SrMg2Ge2 (I4/mmm)

SrMg2Ge2 was modelled from SrMg2Sn2 (I4/mmm) by replacing Sn by Ge.

Structure relaxed by r2SCAN in the program VASP. Also run on that structure: TASK (VASP). Relaxed separately: PBEsol (VASP) and the machine-learned potential PET-OMat-S.

Computing times, on virtual CPUs of a shared Intel Xeon server
Method | k-points | One run
r2SCAN (VASP) | 9×9×9 | not given
r2SCAN (GPAW) | 9×9×9 | 3.2 min on 8 CPUs
PBEsol (VASP) | 9×9×9 | not given
TASK (VASP) | 9×9×9 | not given
PET-OMat-S | n/a | under 1 s on 1 CPU
One run is the wall time to compute the 5-atom cell from scratch, at fixed geometry with those k-points, plus any analysis of its bands, orbitals and charges, which differs between methods.

TASK is a meta-GGA for band gaps, whose exchange depends strongly on the kinetic energy density, with LDA correlation. The density of states is a broadened average over interpolated bands, and can be 20% or more from the value at the Fermi level itself.

The crystal is tetragonal, I4/mmm (No. 139), with a = 4.514 Å, c = 11.429 Å. Its sites are Mg 4d (0, 1/2, 1/4); Sr 2a (0, 0, 0); Ge 4e (0, 0, 0.3868).

At 0 K, PET-OMat-S finds no imaginary vibration in a supercell of 40 atoms.

Property | r2SCAN | PBEsol | PET-OMat-S | TASK
Formation energy (eV/atom) | −0.530 | −0.483 | −0.457 | n/a
Volume per atom (Å³) | 23.29 | 23.01 | 23.79 | n/a
Bulk modulus (GPa) | n/a | n/a | 44 | n/a
Density of states within 0.4 eV of E_F (states/eV per atom) | 0.29 | 0.36 | n/a | 0.19

It has no band gap in r2SCAN.